Relaxed structures: LaRuZn

Films of LaRuZn with (10-10) faces were cut to different thicknesses. Each has the bulk's composition, and bare surfaces. Indices refer to the conventional cell of the ordered crystal (P-62m). The in-plane lattice was held at the bulk's, and all atoms relaxed.

LaRuZn (P-62m), relaxed in r2SCAN+rVV10+SOC:
{"group": "P-62m", "cell": {"a": 6.968, "c": 4.221}, "sites": [["La", "3f", 0, 0.5825, 0], ["Ru", "1a", 0, 0, 0], ["Ru", "2d", "1/3", "2/3", 0.5], ["Zn", "3g", 0, 0.2297, 0.5]]}

The (10-10) surface of LaRuZn (P-62m), 6.0 Å film, relaxed in r2SCAN:
9
Lattice="7.0147 0 0 0 4.2277 0 0 0 18.0245" pbc="T T F"
La 1.647 0 6.502
Ru 0.315 2.114 7.007
Zn 4.385 2.114 7.592
Ru 3.691 0 9.012
La 6.185 0 9.012
Zn 1.981 2.114 9.012
Zn 4.385 2.114 10.432
Ru 0.315 2.114 11.018
La 1.647 0 11.523

The (10-10) surface of LaRuZn (P-62m), 6.0 Å film, relaxed in PBEsol:
9
Lattice="6.9338 0 0 0 4.1849 0 0 0 18.0245" pbc="T T F"
La 1.662 0 6.545
Ru 0.264 2.092 7.053
Zn 4.361 2.092 7.591
Ru 3.603 0 9.012
La 6.142 0 9.012
Zn 1.95 2.092 9.012
Zn 4.361 2.092 10.434
Ru 0.264 2.092 10.971
La 1.662 0 11.479

The (10-10) surface of LaRuZn (P-62m), 6.0 Å film, relaxed in r2SCAN+rVV10+SOC:
9
Lattice="6.9685 0 0 0 4.2201 0 0 0 18.0245" pbc="T T F"
La 1.658 0 6.509
Ru 0.289 2.11 7.026
Zn 4.363 2.11 7.6
Ru 3.644 0 9.012
La 6.165 0 9.012
Zn 1.961 2.11 9.012
Zn 4.363 2.11 10.425
Ru 0.289 2.11 10.999
La 1.658 0 11.515

The (10-10) surface of LaRuZn (P-62m), 12.0 Å film, relaxed in r2SCAN:
18
Lattice="7.0147 0 0 0 4.2277 0 0 0 24.0293" pbc="T T F"
La 1.703 0 6.438
Ru 0.269 2.114 6.99
Zn 4.474 2.114 7.476
Ru 3.652 0 8.744
Zn 1.932 2.114 8.947
La 6.27 0 8.974
Zn 4.241 2.114 10.344
Ru 0.003 2.114 11.084
La 2.008 0 11.485
La 5.515 0 12.545
Ru 3.51 2.114 12.946
Zn 0.733 2.114 13.685
La 2.763 0 15.056
Zn 5.439 2.114 15.082
Ru 0.145 0 15.286
Zn 0.967 2.114 16.554
Ru 3.776 2.114 17.039
La 5.21 0 17.592

The (10-10) surface of LaRuZn (P-62m), 12.0 Å film, relaxed in PBEsol:
18
Lattice="6.9338 0 0 0 4.1849 0 0 0 24.0293" pbc="T T F"
La 1.745 0 6.53
Ru 0.234 2.092 7.08
Zn 4.436 2.092 7.536
Ru 3.551 0 8.784
La 6.248 0 9.014
Zn 1.888 2.092 9.022
Zn 4.2 2.092 10.357
Ru 6.915 2.092 11.087
La 1.984 0 11.507
La 5.451 0 12.522
Ru 3.448 2.092 12.942
Zn 0.733 2.092 13.672
La 2.781 0 15.015
Zn 5.355 2.092 15.008
Ru 0.084 0 15.245
Zn 0.969 2.092 16.493
Ru 3.701 2.092 16.949
La 5.212 0 17.499

The (10-10) surface of LaRuZn (P-62m), 12.0 Å film, relaxed in r2SCAN+rVV10+SOC:
18
Lattice="6.9685 0 0 0 4.2201 0 0 0 24.0293" pbc="T T F"
La 1.736 0 6.473
Ru 0.239 2.11 7.043
Zn 4.441 2.11 7.523
Ru 3.591 0 8.766
La 6.264 0 8.989
Zn 1.909 2.11 8.982
Zn 4.218 2.11 10.346
Ru 6.96 2.11 11.089
La 2.001 0 11.495
La 5.486 0 12.535
Ru 3.475 2.11 12.94
Zn 0.734 2.11 13.684
La 2.779 0 15.04
Zn 5.393 2.11 15.047
Ru 0.107 0 15.263
Zn 0.956 2.11 16.507
Ru 3.723 2.11 16.987
La 5.22 0 17.556

The (10-10) surface of LaRuZn (P-62m), 18.0 Å film, relaxed in r2SCAN:
27
Lattice="7.0147 0 0 0 4.2277 0 0 0 30.0342" pbc="T T F"
La 1.723 0 6.396
Ru 0.338 2.114 6.952
Zn 4.532 2.114 7.425
Ru 3.767 0 8.744
Zn 2.031 2.114 8.884
La 6.288 0 8.959
Zn 4.276 2.114 10.365
Ru 0.204 2.114 11.058
La 1.997 0 11.434
La 5.515 0 12.502
Ru 3.294 2.114 12.981
Zn 0.7 2.114 13.679
La 2.863 0 15.017
Ru 6.766 0 15.017
Zn 5.216 2.114 15.017
Zn 0.7 2.114 16.355
Ru 3.294 2.114 17.053
La 5.515 0 17.532
La 1.997 0 18.6
Ru 0.204 2.114 18.976
Zn 4.276 2.114 19.669
La 6.288 0 21.076
Zn 2.031 2.114 21.15
Ru 3.767 0 21.291
Zn 4.532 2.114 22.609
Ru 0.338 2.114 23.082
La 1.723 0 23.638

The (10-10) surface of LaRuZn (P-62m), 18.0 Å film, relaxed in PBEsol:
27
Lattice="6.9338 0 0 0 4.1849 0 0 0 30.0342" pbc="T T F"
La 1.758 0 6.525
Ru 0.287 2.092 7.075
Zn 4.473 2.092 7.527
Ru 3.638 0 8.814
La 6.259 0 9.023
Zn 1.96 2.092 9.002
Zn 4.239 2.092 10.4
Ru 0.099 2.092 11.068
La 1.983 0 11.5
La 5.453 0 12.518
Ru 3.324 2.092 13
Zn 0.723 2.092 13.666
La 2.846 0 15.017
Ru 6.765 0 15.017
Zn 5.203 2.092 15.017
Zn 0.723 2.092 16.368
Ru 3.324 2.092 17.034
La 5.453 0 17.516
La 1.983 0 18.534
Ru 0.099 2.092 18.966
Zn 4.239 2.092 19.634
La 6.259 0 21.011
Zn 1.96 2.092 21.032
Ru 3.638 0 21.22
Zn 4.473 2.092 22.507
Ru 0.287 2.092 22.96
La 1.758 0 23.51

The (10-10) surface of LaRuZn (P-62m), 18.0 Å film, relaxed in r2SCAN+rVV10+SOC:
27
Lattice="6.9685 0 0 0 4.2201 0 0 0 30.0342" pbc="T T F"
La 1.745 0 6.452
Ru 0.306 2.11 7.019
Zn 4.489 2.11 7.494
Ru 3.703 0 8.79
Zn 1.999 2.11 8.941
La 6.27 0 8.989
Zn 4.258 2.11 10.386
Ru 0.163 2.11 11.07
La 1.992 0 11.465
La 5.482 0 12.51
Ru 3.296 2.11 12.994
Zn 0.704 2.11 13.681
La 2.853 0 15.017
Ru 6.749 0 15.017
Zn 5.204 2.11 15.017
Zn 0.704 2.11 16.353
Ru 3.296 2.11 17.04
La 5.482 0 17.524
La 1.992 0 18.569
Ru 0.163 2.11 18.964
Zn 4.258 2.11 19.648
La 6.27 0 21.046
Zn 1.999 2.11 21.093
Ru 3.703 0 21.244
Zn 4.489 2.11 22.541
Ru 0.306 2.11 23.015
La 1.745 0 23.582
